Relaxed structures: BaPd2Al9

One point defect at a time was put into BaPd2Al9: Al vacancy (2-fold site); Pd vacancy; Al-on-Pd antisite. The perfect cell has 24 atoms. Its lattice was held, and the atoms relaxed.

A neutral Al vacancy (2-fold site) in BaPd2Al9 (P6/mmm), 24-atom cell, relaxed in r2SCAN (our DFT code):
{"group": "Cmmm", "cell": {"a": 8.136, "b": 14.093, "c": 8.143}, "sites": [["Al", "2c", 0, 0.5, 0.5], ["Al", "4e", 0.25, 0.25, 0], ["Al", "4f", 0.25, 0.25, 0.5], ["Al", "8n", 0, 0.212, 0.2495], ["Al", "16r", 0.1809, 0.3966, 0.2444], ["Ba", "2a", 0, 0, 0], ["Ba", "2d", 0, 0, 0.5], ["Pd", "4i", 0, 0.337, 0], ["Pd", "4j", 0, 0.3337, 0.5]]}

A neutral Al vacancy (2-fold site) in BaPd2Al9 (P6/mmm), 24-atom cell, relaxed in PBEsol (GPAW):
{"group": "Cmmm", "cell": {"a": 8.15, "b": 14.116, "c": 8.04}, "sites": [["Al", "2c", 0, 0.5, 0.5], ["Al", "4e", 0.25, 0.25, 0], ["Al", "4f", 0.25, 0.25, 0.5], ["Al", "8n", 0, 0.2104, 0.2491], ["Al", "16r", 0.1824, 0.3978, 0.2437], ["Ba", "2a", 0, 0, 0], ["Ba", "2d", 0, 0, 0.5], ["Pd", "4i", 0, 0.3377, 0], ["Pd", "4j", 0, 0.3337, 0.5]]}

A neutral Pd vacancy in BaPd2Al9 (P6/mmm), 24-atom cell, relaxed in r2SCAN (our DFT code):
{"group": "P-6m2", "cell": {"a": 8.136, "c": 8.143}, "sites": [["Al", "3j", 0.0315, 0.5157, 0], ["Al", "3k", 0.5001, 0.0002, 0.5], ["Al", "6n", 0.2136, 0.4272, 0.2442], ["Al", "6n", 0.4212, 0.2106, 0.2447], ["Ba", "1a", 0, 0, 0], ["Ba", "1b", 0, 0, 0.5], ["Pd", "1d", "1/3", "2/3", 0.5], ["Pd", "1e", "2/3", "1/3", 0], ["Pd", "1f", "2/3", "1/3", 0.5]]}

A neutral Pd vacancy in BaPd2Al9 (P6/mmm), 24-atom cell, relaxed in PBEsol (GPAW):
{"group": "P-6m2", "cell": {"a": 8.15, "c": 8.04}, "sites": [["Al", "3j", 0.0318, 0.5159, 0], ["Al", "3k", 0.5001, 0.0003, 0.5], ["Al", "6n", 0.212, 0.4239, 0.2447], ["Al", "6n", 0.4183, 0.2091, 0.2443], ["Ba", "1a", 0, 0, 0], ["Ba", "1b", 0, 0, 0.5], ["Pd", "1d", "1/3", "2/3", 0.5], ["Pd", "1e", "2/3", "1/3", 0], ["Pd", "1f", "2/3", "1/3", 0.5]]}

A neutral Al-on-Pd antisite in BaPd2Al9 (P6/mmm), 24-atom cell, relaxed in r2SCAN (our DFT code):
{"group": "P-6m2", "cell": {"a": 8.136, "c": 8.143}, "sites": [["Al", "1c", "1/3", "2/3", 0], ["Al", "3j", 0.5016, 0.0033, 0], ["Al", "3k", 0.5002, 0.0003, 0.5], ["Al", "6n", 0.2084, 0.4168, 0.2498], ["Al", "6n", 0.4188, 0.2094, 0.2527], ["Ba", "1a", 0, 0, 0], ["Ba", "1b", 0, 0, 0.5], ["Pd", "1d", "1/3", "2/3", 0.5], ["Pd", "1e", "2/3", "1/3", 0], ["Pd", "1f", "2/3", "1/3", 0.5]]}

A neutral Al-on-Pd antisite in BaPd2Al9 (P6/mmm), 24-atom cell, relaxed in PBEsol (GPAW):
{"group": "P-6m2", "cell": {"a": 8.15, "c": 8.04}, "sites": [["Al", "1c", "1/3", "2/3", 0], ["Al", "3j", 0.5016, 0.0032, 0], ["Al", "3k", 0.5001, 0.0002, 0.5], ["Al", "6n", 0.2063, 0.4127, 0.2511], ["Al", "6n", 0.4158, 0.2079, 0.2526], ["Ba", "1a", 0, 0, 0], ["Ba", "1b", 0, 0, 0.5], ["Pd", "1d", "1/3", "2/3", 0.5], ["Pd", "1e", "2/3", "1/3", 0], ["Pd", "1f", "2/3", "1/3", 0.5]]}
